Relaxed structures: CoPtNiAl3

Films of CoPtNiAl3 with (010) faces were cut to different thicknesses. Each has the bulk's composition, and bare surfaces. Indices refer to the conventional cell of the ordered crystal (Amm2). The in-plane lattice was held at the bulk's, and all atoms relaxed.

The (010) surface of CoPtNiAl3 (Amm2), 4.1 Å film, spin-polarized, relaxed in PBEsol (VASP):
12
Lattice="12.2419 0 0 0 2.9968 0 0 0 15.0532" pbc="T T F"
Pt 6.104 0 6.439
Al 3.973 1.498 6.384
Al 0.025 1.498 6.491
Al 8.246 1.498 6.48
Co 2.032 0 6.65
Ni 10.225 0 6.667
Ni 4.104 0 8.386
Co 8.153 0 8.403
Pt 12.225 0 8.614
Al 2.125 1.498 8.573
Al 6.146 1.498 8.562
Al 10.094 1.498 8.669

The (010) surface of CoPtNiAl3 (Amm2), 6.2 Å film, spin-polarized, relaxed in PBEsol (VASP):
18
Lattice="12.2419 0 0 0 2.9968 0 0 0 17.1064" pbc="T T F"
Al 0.034 1.498 6.353
Al 3.956 1.498 6.403
Al 8.251 1.498 6.492
Pt 6.098 0 6.562
Co 2.021 0 6.666
Ni 10.236 0 6.653
Ni 4.073 0 8.553
Co 8.185 0 8.553
Pt 12.221 0 8.553
Al 2.11 1.498 8.553
Al 6.156 1.498 8.553
Al 10.118 1.498 8.553
Co 2.021 0 10.441
Pt 6.098 0 10.545
Ni 10.236 0 10.453
Al 8.251 1.498 10.614
Al 3.956 1.498 10.703
Al 0.034 1.498 10.754

The (010) surface of CoPtNiAl3 (Amm2), 8.2 Å film, spin-polarized, relaxed in PBEsol (VASP):
24
Lattice="12.2419 0 0 0 2.9968 0 0 0 19.1595" pbc="T T F"
Al 0.034 1.498 6.386
Al 3.941 1.498 6.397
Pt 6.103 0 6.478
Al 8.27 1.498 6.486
Co 2.011 0 6.716
Ni 10.249 0 6.69
Al 6.15 1.498 8.461
Ni 4.086 0 8.579
Co 8.169 0 8.585
Pt 12.218 0 8.642
Al 2.112 1.498 8.585
Al 10.107 1.498 8.571
Pt 6.097 0 10.518
Co 2.048 0 10.574
Ni 10.207 0 10.581
Al 3.987 1.498 10.589
Al 8.233 1.498 10.574
Al 0.03 1.498 10.699
Co 8.132 0 12.444
Ni 4.128 0 12.469
Pt 12.224 0 12.681
Al 2.149 1.498 12.673
Al 6.155 1.498 12.773
Al 10.062 1.498 12.762
